Computed properties of SnPb2STe2 (C2/m)

SnPb2STe2 was built from SnGe2STe2 (Imm2; itself made from GeTe by substitution) by replacing Ge by Pb, then rearranging the Pb and Sn atoms into a pattern of space group C2/m.

The geometry is from HSE06 (VASP, 450 eV cutoff) under symmetry constraints. Single-point runs followed with MS1 (VASP). Values from r2SCAN (VASP) and the machine-learned potential PET-OMat-S follow a separate relaxation.

Computing times, on virtual CPUs of a shared Intel Xeon server
Method | k-points | One run
HSE06 (VASP) | 2×2×2 | 5.4 min on 8 CPUs
r2SCAN (VASP) | 4×4×4 | 2.9 min on 6 CPUs
MS1 (VASP) | 4×4×4 | 7 min on 2 CPUs
HSE12 (VASP) | 2×2×2 | 4 min on 8 CPUs
PET-OMat-S | n/a | under 1 s on 1 CPU
One run is the wall time to compute the 12-atom cell from scratch, at fixed geometry with those k-points, plus any analysis of its bands, orbitals and charges, which differs between methods. Semilocal runs correct the energies, forces and stresses of HSE06 (VASP) for a coarse k-mesh, and a single run's time leaves them out.

Spin-orbit coupling is left out of the properties listed below, though the crystal holds Pb and Te. The formation energy's elemental references include the S8 molecule. MS1 is a meta-GGA “made simple”, with one fitted parameter. MS1 typically makes a semiconductor's gap 0.6 eV too narrow. The HSE06 k-mesh is coarse, which can put its gap about 0.05 eV off.

The crystal is monoclinic, C2/m (No. 12), with a = 7.721 Å, b = 13.316 Å, c = 7.719 Å, β = 109.9°. Its sites are S 4i (0.266, 0, 0.268); Pb 2c (0, 0, 1/2), 2b (0, 1/2, 0), 4g (0, 0.1527, 0); Sn 4h (0, 0.3539, 1/2); Te 8j (0.248, 0.3253, 0.252). Sn has 2 S at 2.84 and 4 Te at 3.15 to 3.26 Å.

Band gap (eV): HSE06 gives 0.39, r2SCAN gives 0.24, MS1 gives 0.09
Formation energy (eV/atom): HSE06 gives −0.392, r2SCAN gives −0.442, PET-OMat-S gives −0.391
Volume per atom (Å³): HSE06 gives 31.10, r2SCAN gives 31.30, PET-OMat-S gives 31.81
Bulk modulus (GPa): PET-OMat-S gives 42

In HSE06 the valence edge is mainly Te p and Sn s.

At 0 K, PET-OMat-S finds it unstable, with imaginary vibration at the zone centre (down to 59i cm⁻¹).